Relaxed structures: AlP

One point defect at a time was put into AlP: Al vacancy; Al-on-P antisite; Al interstitial. The perfect cell has 32 atoms. Its lattice was held, and the atoms relaxed.

A neutral Al-on-P antisite in AlP (F-43m), 32-atom cell, spin-polarized, relaxed in PBEsol (Quantum ESPRESSO):
{"group": "I-43m", "cell": {"a": 10.935}, "sites": [["Al", "2a", 0, 0, 0], ["Al", "8c", 0.1339, 0.1339, 0.8661], ["Al", "24g", 0.1236, 0.1236, 0.375], ["P", "6b", 0, 0, 0.5], ["P", "24g", 0.0007, 0.2527, 0.2527]]}

A neutral Al interstitial in AlP (F-43m), 32-atom cell, spin-polarized, relaxed in PBEsol (Quantum ESPRESSO):
{"group": "I-43m", "cell": {"a": 10.935}, "sites": [["Al", "2a", 0, 0, 0], ["Al", "8c", 0.2445, 0.2445, 0.2445], ["Al", "12d", 0, 0.25, 0.5], ["Al", "12e", 0, 0, 0.2585], ["P", "8c", 0.1276, 0.1276, 0.8724], ["P", "24g", 0.1229, 0.3744, 0.6256]]}
